Crystal record: CaNi4O7 (C2/c)

The starting structure is that of CaAl4O7 (C2/c), with Al replaced by Ni.

Method
VASP relaxed the atoms and the lattice in PBE+U, with PBE PAW potentials (O, Ca_pv, Ni_pv), a 520 eV cutoff, Gaussian smearing of 0.05 eV, U = 6.2 eV on Ni d and 3×3×5 k-points along the computed cell's own vectors. r2SCAN was run once at that geometry, with no U, from the same starting spins. The spins are collinear and spin–orbit coupling is left out, so no moment has an orbital part. An atom's moment is the part within a sphere round it, so the atoms' moments needn't add up to the cell's. In a test, such moments on V to Ni lay typically 0.2 to 0.4 μB from measured ordered moments. In a test, a search of spin orders like the one below ended with antiparallel spins for three in four known antiferromagnets, and with parallel ones for seven in eight ferromagnets.

Computing times, on virtual CPUs of a shared server
Method | k-points | Work | Runs | Total CPU time
PBE+U (VASP) | 3×3×5 | 1 cell of 24 atoms, relaxed | 14 | 22 h
r2SCAN (VASP) | 3×3×5 | 1 cell of 24 atoms, fixed geometry | 1 | 1.7 h
A total includes any relaxation, mostly from another method's geometry, and further runs for band edges, spin states, other properties or references, whose cells and meshes can differ.

A machine-learned potential finds that the relaxed structure, once disturbed, distorts and gains about 40 meV per atom or more. The PBE+U formation energy is against the pure elements, each relaxed by the same method but with no U on Ni. It includes the fitted corrections of Wang et al. (2021) that the Materials Project uses: −0.687 eV for each O and −2.541 eV for each Ni. In a test on known compounds, such values lay typically 0.05 eV per atom from measured enthalpies, and over 0.18 in one case of ten. It doesn't show whether the crystal is stable against other compounds.

Structure
The crystal is monoclinic (C2/c). Its 24-atom cell in fractional coordinates:
a, b, c = 8.284, 8.284, 5.235 Å; α, β, γ = 107.36°, 107.36°, 70.82°
O 0.5965 0.7478 0.0336
O 0.2522 0.4035 0.4664
O 0.4035 0.2522 0.9664
O 0.7478 0.5965 0.5336
O 0.3737 0.8824 0.6123
O 0.1176 0.6263 0.8877
O 0.6263 0.1176 0.3877
O 0.8824 0.3737 0.1123
O 0.1582 0.076 0.0638
O 0.924 0.8418 0.4362
O 0.4431 0.5569 0.25
O 0.5569 0.4431 0.75
O 0.076 0.1582 0.5638
O 0.8418 0.924 0.9362
Ca 0.8614 0.1386 0.75
Ca 0.1386 0.8614 0.25
Ni 0.5225 0.6694 0.6561
Ni 0.3306 0.4775 0.8439
Ni 0.4775 0.3306 0.3439
Ni 0.6694 0.5225 0.1561
Ni 0.2809 0.0854 0.834
Ni 0.9146 0.7191 0.666
Ni 0.7191 0.9146 0.166
Ni 0.0854 0.2809 0.334

Spin moments in μB, in the same order of atoms:
PBE+U: −0.01 −0.01 0.01 0.01 −0.27 −0.27 0.27 0.27 −0.04 −0.04 0.01 −0.01 0.04 0.04 0.03 −0.03 1.31 1.31 −1.31 −1.31 −2.00 −2.00 2.00 2.00
r2SCAN: 0.06 0.06 −0.06 −0.06 −0.23 −0.23 0.23 0.23 −0.03 −0.03 −0.07 0.07 0.03 0.03 0.03 −0.03 0.92 0.92 −0.92 −0.92 −1.75 −1.75 1.75 1.75

Results
Net spin moment of the 24-atom cell: PBE+U gives 0.00 μB, r2SCAN gives 0.00 μB
Formation energy: PBE+U gives −1.202 eV/atom
Volume: PBE+U gives 13.16 Å³ per atom

In PBE+U the state given has antiparallel spins that cancel, and a gap at the computed k-points. Its spins started with sizes of 1 μB on Ni. The crystal was first relaxed from a start with parallel spins, and two other patterns of signs were then tried at that geometry. The lower lay 25 meV per atom of Ni below the first state, so it was relaxed in its turn and is the one given. The first had parallel spins, with a net moment of 16.00 μB for this cell. An order that wasn't tried may lie lower. The relaxation kept the symmetry of the atoms and their starting spins. Any distortions of under 0.02 Å were then averaged out.